Hexagonal Pt4GeTa from first principles

Pt4GeTa was built from Ni4GeSi (P-6m2; itself made from Ni2Si by substitution) by replacing Ni by Pt, then replacing Si by Ta.

How was it computed?
Structure relaxed by r2SCAN in the program VASP. Relaxed separately: PBEsol (GPAW), the machine-learned potential MACE-MPA-0 and AM05 (VASP).

Computing times, on virtual CPUs of a shared Intel Xeon server
Method | k-points | One run
r2SCAN (VASP) | 11×11×7 | not given
PBEsol (GPAW) | 11×11×7 | 2 min on 2 CPUs
AM05 (VASP) | 11×11×7 | not given
SCAN (VASP) | 11×11×7 | not given
MACE-MPA-0 | n/a | under 1 s on 1 CPU
One run is the wall time to compute the 6-atom cell from scratch, at fixed geometry with those k-points, plus any analysis of its bands, orbitals and charges, which differs between methods.

A machine-learned potential finds that this structure, once disturbed, distorts and gains at least 59 meV per atom. The density of states is a broadened average over interpolated bands, and can be 20% or more from the value at the Fermi level itself.

What does the calculation predict?
Formation energy (eV/atom): r2SCAN gives −0.366, PBEsol gives −0.373, MACE-MPA-0 gives −0.405, AM05 gives −0.380
Volume per atom (Å³): r2SCAN gives 15.93, PBEsol gives 15.68, MACE-MPA-0 gives 16.16, AM05 gives 15.56
Bulk modulus (GPa): MACE-MPA-0 gives 210
Density of states at E_F (states/eV per atom): r2SCAN gives 0.62, PBEsol gives 0.70, AM05 gives 0.69

It has no band gap in r2SCAN, and the states at the Fermi level are mainly Pt d and Ta d.

What is known of its stability?
At 0 K, MACE-MPA-0 finds a vibration that is very soft or unstable.

Where are the atoms?
data_Pt4GeTa
_symmetry_space_group_name_H-M 'P-6m2'
_symmetry_Int_Tables_number 187
_cell_length_a 4.474
_cell_length_b 4.474
_cell_length_c 5.514
_cell_angle_alpha 90
_cell_angle_beta 90
_cell_angle_gamma 120
loop_
_atom_site_label
_atom_site_fract_x
_atom_site_fract_y
_atom_site_fract_z
Ta1 0.3333 0.6667 0.5
Pt1 0.3333 0.6667 0
Pt2 0.6667 0.3333 0.5
Pt3 0 0 0.2576
Ge1 0.6667 0.3333 0